Relaxed structures: Al5As2P3

In Al5As2P3, every Al atom was replaced by B or In. Each began in the structure of Al5As2P3, and the atoms and the lattice relaxed within its symmetry.

B5As2P3 (R3m), relaxed in r2SCAN (our DFT code):
{"group": "R3m", "cell": {"a": 3.279, "c": 40.16}, "sites": [["As", "3a", 0, 0, 0.449], ["As", "3a", 0, 0, 0.8515], ["B", "3a", 0, 0, 0.2029], ["B", "3a", 0, 0, 0.3972], ["B", "3a", 0, 0, 0.6008], ["B", "3a", 0, 0, 0.8001], ["B", "3a", 0, 0, 0.9991], ["P", "3a", 0, 0, 0.0481], ["P", "3a", 0, 0, 0.2515], ["P", "3a", 0, 0, 0.6498]]}

B5As2P3 (R3m), relaxed in PBEsol (our DFT code):
{"group": "R3m", "cell": {"a": 3.268, "c": 40.021}, "sites": [["As", "3a", 0, 0, 0.1485], ["As", "3a", 0, 0, 0.5511], ["B", "3a", 0, 0, 0.0009], ["B", "3a", 0, 0, 0.1998], ["B", "3a", 0, 0, 0.3992], ["B", "3a", 0, 0, 0.6029], ["B", "3a", 0, 0, 0.797], ["P", "3a", 0, 0, 0.3502], ["P", "3a", 0, 0, 0.7485], ["P", "3a", 0, 0, 0.9519]]}

B5As2P3 (R3m), relaxed in LDA (CP2K):
{"group": "R3m", "cell": {"a": 3.244, "c": 39.736}, "sites": [["As", "3a", 0, 0, 0.449], ["As", "3a", 0, 0, 0.8515], ["B", "3a", 0, 0, 0.2029], ["B", "3a", 0, 0, 0.3971], ["B", "3a", 0, 0, 0.6008], ["B", "3a", 0, 0, 0.8001], ["B", "3a", 0, 0, 0.9991], ["P", "3a", 0, 0, 0.0481], ["P", "3a", 0, 0, 0.2515], ["P", "3a", 0, 0, 0.6498]]}

In5As2P3 (R3m), relaxed in r2SCAN (our DFT code):
{"group": "R3m", "cell": {"a": 4.234, "c": 51.844}, "sites": [["As", "3a", 0, 0, 0.4488], ["As", "3a", 0, 0, 0.8509], ["In", "3a", 0, 0, 0.2021], ["In", "3a", 0, 0, 0.3979], ["In", "3a", 0, 0, 0.6007], ["In", "3a", 0, 0, 0.8], ["In", "3a", 0, 0, 0.9993], ["P", "3a", 0, 0, 0.0487], ["P", "3a", 0, 0, 0.2515], ["P", "3a", 0, 0, 0.6501]]}

In5As2P3 (R3m), relaxed in SCAN+rVV10 (VASP):
{"group": "R3m", "cell": {"a": 4.211, "c": 51.561}, "sites": [["As", "3a", 0, 0, 0.4488], ["As", "3a", 0, 0, 0.8509], ["In", "3a", 0, 0, 0.2023], ["In", "3a", 0, 0, 0.3979], ["In", "3a", 0, 0, 0.6007], ["In", "3a", 0, 0, 0.8], ["In", "3a", 0, 0, 0.9992], ["P", "3a", 0, 0, 0.0486], ["P", "3a", 0, 0, 0.2517], ["P", "3a", 0, 0, 0.6501]]}

In5As2P3 (R3m), relaxed in LDA (CP2K):
{"group": "R3m", "cell": {"a": 4.189, "c": 51.277}, "sites": [["As", "3a", 0, 0, 0.4487], ["As", "3a", 0, 0, 0.8509], ["In", "3a", 0, 0, 0.2023], ["In", "3a", 0, 0, 0.3978], ["In", "3a", 0, 0, 0.6007], ["In", "3a", 0, 0, 0.8], ["In", "3a", 0, 0, 0.9992], ["P", "3a", 0, 0, 0.0487], ["P", "3a", 0, 0, 0.2516], ["P", "3a", 0, 0, 0.6501]]}
